Relaxed structures: SrSnSe2

In SrSnSe2, every Sr atom was replaced by Mg or Ca. Each began in the structure of SrSnSe2, and the atoms and the lattice relaxed within its symmetry.

SrSnSe2 (R-3m), relaxed in BEEF-vdW (VASP):
{"group": "R-3m", "cell": {"a": 4.432, "c": 21.714}, "sites": [["Se", "6c", 0, 0, 0.2489], ["Sn", "3b", 0, 0, 0.5], ["Sr", "3a", 0, 0, 0]]}

SrSnSe2 (R-3m), relaxed in LDA (VASP):
{"group": "R-3m", "cell": {"a": 4.266, "c": 21.115}, "sites": [["Se", "6c", 0, 0, 0.2482], ["Sn", "3b", 0, 0, 0.5], ["Sr", "3a", 0, 0, 0]]}

MgSnSe2 (R-3m), relaxed in BEEF-vdW (VASP):
{"group": "R-3m", "cell": {"a": 4.124, "c": 20.507}, "sites": [["Mg", "3a", 0, 0, 0], ["Se", "6c", 0, 0, 0.2601], ["Sn", "3b", 0, 0, 0.5]]}

CaSnSe2 (R-3m), relaxed in BEEF-vdW (VASP):
{"group": "R-3m", "cell": {"a": 4.301, "c": 21.266}, "sites": [["Ca", "3a", 0, 0, 0], ["Se", "6c", 0, 0, 0.2531], ["Sn", "3b", 0, 0, 0.5]]}

CaSnSe2 (R-3m), relaxed in LDA (VASP):
{"group": "R-3m", "cell": {"a": 4.142, "c": 20.627}, "sites": [["Ca", "3a", 0, 0, 0], ["Se", "6c", 0, 0, 0.2528], ["Sn", "3b", 0, 0, 0.5]]}

CaSnSe2 (R-3m), held on the lattice of SrSnSe2, relaxed in PBEsol (Quantum ESPRESSO):
{"group": "R-3m", "cell": {"a": 4.306, "c": 21.262}, "sites": [["Ca", "3a", 0, 0, 0], ["Se", "6c", 0, 0, 0.2522], ["Sn", "3b", 0, 0, 0.5]]}

CaSnSe2 (R-3m), held on the lattice of SrSnSe2, relaxed in BEEF-vdW (VASP):
{"group": "R-3m", "cell": {"a": 4.432, "c": 21.714}, "sites": [["Ca", "3a", 0, 0, 0], ["Se", "6c", 0, 0, 0.253], ["Sn", "3b", 0, 0, 0.5]]}
